Relaxed structures: Ge4Si

The amount of Al in Ge4Si was varied, by putting it in place of one Ge atom (site 2 of 5) in cells of 20 and 10 atoms. In each cell the atoms and the lattice relaxed.

Ge4Si (I-4m2), relaxed in PBE (VASP):
{"group": "I-4m2", "cell": {"a": 4.03, "c": 28.36}, "sites": [["Ge", "2b", 0, 0, 0.5], ["Ge", "2d", 0, 0.5, 0.75], ["Ge", "4e", 0, 0, 0.0971], ["Ge", "4e", 0, 0, 0.3009], ["Ge", "4f", 0, 0.5, 0.1482], ["Si", "4f", 0, 0.5, 0.5487]]}

Al substituting for Ge (site 2 of 5) in Ge4Si (I-4m2), 6.25% Al, relaxed in PBE (VASP):
20
Lattice="-4.0285 4.0041 0 -4.0397 -4.0154 0 2.0198 2.0077 14.31" pbc="T T T"
Ge -4.034 -0.006 0.006
Ge 0 0 0.005
Si -6.052 0.007 1.393
Si -2.016 -0.018 1.393
Ge -2.02 -2.008 2.786
Ge -2.014 2.002 2.759
Ge -4.043 -2.007 4.231
Ge -4.025 1.996 4.231
Ge -4.034 -0.006 5.7
Ge 0 0 5.682
Ge -2.006 -0.005 7.142
Ge -2.022 4.009 7.142
Ge -2.02 -2.008 8.623
Ge -2.014 2.002 8.619
Ge -4.031 2.009 10.062
Ge 0.002 1.995 10.062
Ge -4.034 -0.006 11.544
Al 0 0 11.559
Si -2.033 -0.003 12.925
Si -1.995 4.007 12.925

Al substituting for Ge (site 2 of 5) in Ge4Si (I-4m2), 6.25% Al, relaxed in r2SCAN (VASP):
20
Lattice="-3.9856 3.9629 0 -3.9964 -3.9738 0 1.9982 1.9869 14.1628" pbc="T T T"
Ge -3.991 -0.005 0.011
Ge 0 0 0.009
Si -5.988 0.007 1.389
Si -1.994 -0.018 1.389
Ge -1.993 1.981 2.746
Ge -1.998 -1.987 2.773
Ge -3.999 -1.985 4.197
Ge -3.983 1.974 4.197
Ge -3.991 -0.005 5.647
Ge 0 0 5.625
Ge -1.983 -0.005 7.065
Ge -2.002 3.968 7.065
Ge -1.998 -1.987 8.524
Ge -1.993 1.981 8.521
Ge -3.988 1.981 9.944
Ge 0.003 1.981 9.944
Ge -3.991 -0.005 11.413
Al 0 0 11.423
Si -2.013 -0.003 12.791
Si -1.973 3.966 12.791

Al substituting for Ge (site 2 of 5) in Ge4Si (I-4m2), 12.5% Al, relaxed in PBE (VASP):
10
Lattice="0 -3.9972 0 -4.0149 0 0 2.0074 -1.9986 -14.4943" pbc="T T T"
Ge -2.007 -1.999 -14.447
Si 0 -1.999 -13.04
Ge 0 -3.997 -11.665
Ge -2.007 -3.997 -10.202
Ge -2.007 -1.999 -8.745
Ge 0 -1.999 -7.296
Ge 0 -3.997 -5.809
Ge -2.007 -3.997 -4.372
Al -2.007 -1.999 -2.813
Si 0 -1.999 -1.329

Al substituting for Ge (site 2 of 5) in Ge4Si (I-4m2), 12.5% Al, relaxed in r2SCAN (VASP):
10
Lattice="0 -3.9553 0 -3.9693 0 0 1.9846 -1.9777 -14.3684" pbc="T T T"
Ge -1.985 -1.978 -14.31
Si 0 -1.978 -12.911
Ge 0 -3.955 -11.545
Ge -1.985 -3.955 -10.104
Ge -1.985 -1.978 -8.667
Ge 0 -1.978 -7.241
Ge 0 -3.955 -5.775
Ge -1.985 -3.955 -4.359
Al -1.985 -1.978 -2.805
Si 0 -1.978 -1.309
